Computed properties of Mg2Sc2Cu3 (R-3m)

This crystal was modelled from Mg2Sc2Pt3 (R-3m) by replacing Pt by Cu.

Our DFT code relaxed the cell in r2SCAN, with our DFT code's soft PAW datasets, plane waves to 500 eV, Gaussian smearing of 0.1 eV. A copy was also relaxed with PBEsol (our DFT code).

Computing times, on virtual CPUs of a shared AMD EPYC server
Method | k-points | One run
r2SCAN (our DFT code) | 10×10×10 | 96 s on 1 CPU
PBEsol (our DFT code) | 10×10×10 | 66 s on 1 CPU
rSCAN (VASP) | 10×10×10 | not given
OFR2 (VASP) | 10×10×10 | not given
HSE06 (our DFT code) | 8×8×8 | 2.4 min on 8 CPUs
HSE12 (our DFT code) | 8×8×8 | 60 s on 8 CPUs
One run is the wall time to compute the 7-atom cell from scratch, at fixed geometry with those k-points, plus any analysis of its bands, orbitals and charges, which differs between methods.

The resistivity is only the part that phonons cause in a perfect, ordered crystal, by the Boltzmann equation with harmonic phonons and no thermal expansion. In tests, half of 74 compounds measured 1.1 to 2 times r2SCAN's value, or 1.2 to 2.1 times PBEsol's, in part from their defects. A quarter measured more, carbides often several times as much, and a few about a third less than was computed. The mean over directions is the inverse of the mean conductivity, and is near a polycrystal's value.

{"space_group": "R-3m (No. 166, hexagonal axes)", "abc_angstrom": [4.582, 4.582, 20.448], "angles": [90, 90, 120], "sites": [["Mg", "6c", 0, 0, 0.1316], ["Sc", "6c", 0, 0, 0.387], ["Cu", "3a", 0, 0, 0], ["Cu", "6c", 0, 0, 0.2587]]}

Property | Method and value
Formation energy (eV/atom) | r2SCAN gives −0.146, PBEsol gives −0.137
Volume per atom (Å³) | r2SCAN gives 17.70, PBEsol gives 17.39
Resistivity from phonons at 300 K (mean over directions), in μΩ cm | r2SCAN gives 29.4, PBEsol gives 29.6
Bulk modulus (GPa) | PBEsol gives 71

It has no band gap in r2SCAN. It has none in HSE06 or HSE12 either.

At 0 K, r2SCAN finds no imaginary vibration in a supercell of 448 atoms.